Relaxed structures: AuSnBi

In AuSnBi, one Sn atom in 9 was replaced by Li, Al or Sb. All runs used one cell of 27 atoms, in which the atoms and the lattice relaxed.

AuSnBi (P3m1), relaxed in r2SCAN (VASP):
{"group": "P3m1", "cell": {"a": 4.282, "c": 5.121}, "sites": [["Au", "1a", 0, 0, 0.0013], ["Bi", "1b", "1/3", "2/3", 0.7161], ["Sn", "1c", "2/3", "1/3", 0.2453]]}

Li substituting for Sn in AuSnBi (P3m1), 1 in 9, relaxed in r2SCAN (VASP):
{"group": "R3m", "cell": {"a": 12.482, "c": 15.836}, "sites": [["Au", "9b", 0.2142, 0.4283, 0.7846], ["Au", "9b", 0.2207, 0.1103, 0.7729], ["Au", "9b", 0.2214, 0.1107, 0.4384], ["Bi", "9b", 0.0953, 0.1907, 0.8896], ["Bi", "9b", 0.1104, 0.2207, 0.5393], ["Bi", "9b", 0.111, 0.222, 0.2052], ["Li", "3a", 0, 0, 0.056], ["Sn", "3a", 0, 0, 0.3512], ["Sn", "3a", 0, 0, 0.6832], ["Sn", "18c", 0.0035, 0.3346, 0.6886]]}

Li substituting for Sn in AuSnBi (P3m1), 1 in 9, relaxed in PBEsol (VASP) (doubtful: it relaxed to a cell whose proportions differ from the given one's by over 8%):
{"group": "R3m", "cell": {"a": 12.842, "c": 14.63}, "sites": [["Au", "9b", 0.1, 0.55, 0.5637], ["Au", "9b", 0.1101, 0.2203, 0.5586], ["Au", "9b", 0.1106, 0.2212, 0.2161], ["Bi", "9b", 0.2145, 0.1073, 0.8048], ["Bi", "9b", 0.2182, 0.1091, 0.4557], ["Bi", "9b", 0.2184, 0.1092, 0.1157], ["Li", "3a", 0, 0, 0.9554], ["Sn", "3a", 0, 0, 0.3002], ["Sn", "3a", 0, 0, 0.644], ["Sn", "18c", 0.0082, 0.3338, 0.3075]]}

Al substituting for Sn in AuSnBi (P3m1), 1 in 9, relaxed in r2SCAN (VASP):
{"group": "R3m", "cell": {"a": 12.877, "c": 15.152}, "sites": [["Al", "3a", 0, 0, 0.2756], ["Au", "9b", 0.1091, 0.2182, 0.2262], ["Au", "9b", 0.1107, 0.2215, 0.8923], ["Au", "9b", 0.111, 0.2219, 0.5564], ["Bi", "9b", 0.2208, 0.1104, 0.7946], ["Bi", "9b", 0.2213, 0.4426, 0.7958], ["Bi", "9b", 0.2222, 0.4443, 0.1266], ["Sn", "3a", 0, 0, 0.6385], ["Sn", "3a", 0, 0, 0.9737], ["Sn", "18c", 0.0001, 0.3349, 0.9708]]}

Al substituting for Sn in AuSnBi (P3m1), 1 in 9, relaxed in PBEsol (VASP):
{"group": "R3m", "cell": {"a": 12.65, "c": 15.087}, "sites": [["Al", "3a", 0, 0, 0.9578], ["Au", "9b", 0.109, 0.218, 0.8941], ["Au", "9b", 0.1106, 0.2212, 0.558], ["Au", "9b", 0.1107, 0.2214, 0.2215], ["Bi", "9b", 0.2203, 0.1101, 0.1213], ["Bi", "9b", 0.2213, 0.1106, 0.4578], ["Bi", "9b", 0.2221, 0.4442, 0.4604], ["Sn", "3a", 0, 0, 0.3069], ["Sn", "3a", 0, 0, 0.6433], ["Sn", "18c", 0.0003, 0.3322, 0.3068]]}

Sb substituting for Sn in AuSnBi (P3m1), 1 in 9, relaxed in r2SCAN (VASP):
{"group": "R3m", "cell": {"a": 12.784, "c": 15.48}, "sites": [["Au", "9b", 0.1091, 0.2181, 0.8905], ["Au", "9b", 0.1108, 0.5554, 0.2224], ["Au", "9b", 0.111, 0.222, 0.2215], ["Bi", "9b", 0.2192, 0.4385, 0.7958], ["Bi", "9b", 0.2212, 0.4425, 0.4581], ["Bi", "9b", 0.2222, 0.1111, 0.4601], ["Sb", "3a", 0, 0, 0.9739], ["Sn", "3a", 0, 0, 0.3032], ["Sn", "3a", 0, 0, 0.6378], ["Sn", "18c", 0.0003, 0.3343, 0.9713]]}

Sb substituting for Sn in AuSnBi (P3m1), 1 in 9, relaxed in PBEsol (VASP):
{"group": "R3m", "cell": {"a": 12.666, "c": 15.247}, "sites": [["Au", "9b", 0.109, 0.2179, 0.8909], ["Au", "9b", 0.1109, 0.5555, 0.2227], ["Au", "9b", 0.1111, 0.2221, 0.2209], ["Bi", "9b", 0.2193, 0.4385, 0.7935], ["Bi", "9b", 0.2215, 0.443, 0.457], ["Bi", "9b", 0.2216, 0.1108, 0.458], ["Sb", "3a", 0, 0, 0.9771], ["Sn", "3a", 0, 0, 0.3047], ["Sn", "3a", 0, 0, 0.6398], ["Sn", "18c", 0.0005, 0.3327, 0.3063]]}
